Relaxed structures: TiRuO3

In TiRuO3, every Ru atom was replaced by V, Fe or Ir. Each began in the structure of TiRuO3, and the atoms and the lattice relaxed within its symmetry.

TiRuO3 (R-3m), spin-polarized, unstable to distortion according to a learned potential, relaxed in r2SCAN (VASP):
{"group": "R-3m", "cell": {"a": 4.809, "c": 8.087}, "sites": [["O", "9e", 0, 0.5, 0], ["Ru", "3b", 0, 0, 0.5], ["Ti", "3a", 0, 0, 0]]}

TiVO3 (Pm-3m), spin-polarized, not the ground state, unstable to distortion according to a learned potential, relaxed in PBEsol (our DFT code):
{"group": "Pm-3m", "cell": {"a": 3.701}, "sites": [["O", "3c", 0, 0.5, 0.5], ["Ti", "1a", 0, 0, 0], ["V", "1b", 0.5, 0.5, 0.5]]}

TiVO3 (Pm-3m), spin-polarized, not the ground state, unstable to distortion according to a learned potential, relaxed in r2SCAN (VASP) (doubtful):
{"group": "Pm-3m", "cell": {"a": 3.746}, "sites": [["O", "3c", 0, 0.5, 0.5], ["Ti", "1a", 0, 0, 0], ["V", "1b", 0.5, 0.5, 0.5]]}

TiFeO3 (Pm-3m), spin-polarized, unstable to distortion according to a learned potential, relaxed in PBEsol (our DFT code) (doubtful):
{"group": "Pm-3m", "cell": {"a": 3.623}, "sites": [["Fe", "1b", 0.5, 0.5, 0.5], ["O", "3c", 0, 0.5, 0.5], ["Ti", "1a", 0, 0, 0]]}

TiFeO3 (Pm-3m), spin-polarized, unstable to distortion according to a learned potential, relaxed in r2SCAN (VASP) (doubtful):
{"group": "Pm-3m", "cell": {"a": 3.714}, "sites": [["Fe", "1b", 0.5, 0.5, 0.5], ["O", "3c", 0, 0.5, 0.5], ["Ti", "1a", 0, 0, 0]]}

TiIrO3 (R-3m), spin-polarized, unstable to distortion according to a learned potential, relaxed in r2SCAN (VASP) (doubtful: it relaxed to a cell whose proportions differ from the given one's by over 8%):
{"group": "R-3m", "cell": {"a": 5.098, "c": 7.726}, "sites": [["Ir", "3b", 0, 0, 0.5], ["O", "9e", 0, 0.5, 0], ["Ti", "3a", 0, 0, 0]]}

TiFeO3 (R-3m), held on the lattice of TiRuO3, spin-polarized, relaxed in PBEsol (our DFT code) (doubtful):
{"group": "R-3m", "cell": {"a": 4.757, "c": 8.09}, "sites": [["Fe", "3b", 0, 0, 0.5], ["O", "9e", 0, 0.5, 0], ["Ti", "3a", 0, 0, 0]]}

TiFeO3 (R-3m), held on the lattice of TiRuO3, spin-polarized, relaxed in r2SCAN (VASP) (doubtful):
{"group": "R-3m", "cell": {"a": 4.809, "c": 8.087}, "sites": [["Fe", "3b", 0, 0, 0.5], ["O", "9e", 0, 0.5, 0], ["Ti", "3a", 0, 0, 0]]}
